Relaxed structures: MnPtNi2

Biaxial strain was applied to MnPtNi2 in the (001) plane. Positive strain is tensile. Indices refer to the conventional cell of the ordered crystal (Pmm2). The atoms and the rest of the lattice relaxed, so that the only stress is the imposed one.

MnPtNi2 (Pmm2), -2% biaxial strain in the (001) plane, spin-polarized, relaxed in PBEsol (VASP):
{"group": "Pmm2", "cell": {"a": 2.646, "b": 4.086, "c": 4.447}, "sites": [["Mn", "1a", 0, 0, 0.8208], ["Ni", "1c", 0.5, 0, 0.339], ["Ni", "1d", 0.5, 0.5, 0.6662], ["Pt", "1b", 0, 0.5, 0.174]]}

MnPtNi2 (Pmm2), -1% biaxial strain in the (001) plane, spin-polarized, relaxed in PBEsol (VASP):
{"group": "Pmm2", "cell": {"a": 2.673, "b": 4.127, "c": 4.407}, "sites": [["Mn", "1a", 0, 0, 0.8188], ["Ni", "1c", 0.5, 0, 0.3353], ["Ni", "1d", 0.5, 0.5, 0.6688], ["Pt", "1b", 0, 0.5, 0.1771]]}

MnPtNi2 (Pmm2), +1% biaxial strain in the (001) plane, spin-polarized, relaxed in PBEsol (VASP):
{"group": "Pmm2", "cell": {"a": 2.727, "b": 4.211, "c": 4.329}, "sites": [["Mn", "1a", 0, 0, 0.813], ["Ni", "1c", 0.5, 0, 0.3265], ["Ni", "1d", 0.5, 0.5, 0.676], ["Pt", "1b", 0, 0.5, 0.1844]]}

MnPtNi2 (Pmm2), +2% biaxial strain in the (001) plane, spin-polarized, relaxed in PBEsol (VASP):
{"group": "Pmm2", "cell": {"a": 2.754, "b": 4.252, "c": 4.292}, "sites": [["Mn", "1a", 0, 0, 0.8099], ["Ni", "1c", 0.5, 0, 0.322], ["Ni", "1d", 0.5, 0.5, 0.68], ["Pt", "1b", 0, 0.5, 0.1882]]}

MnPtNi2 (Pmm2), +2% biaxial strain in the (001) plane, other dimensions held, spin-polarized, relaxed in PBEsol (VASP):
{"group": "Pmm2", "cell": {"a": 2.754, "b": 4.252, "c": 4.367}, "sites": [["Mn", "1a", 0, 0, 0.8123], ["Ni", "1c", 0.5, 0, 0.3253], ["Ni", "1d", 0.5, 0.5, 0.6767], ["Pt", "1b", 0, 0.5, 0.1857]]}
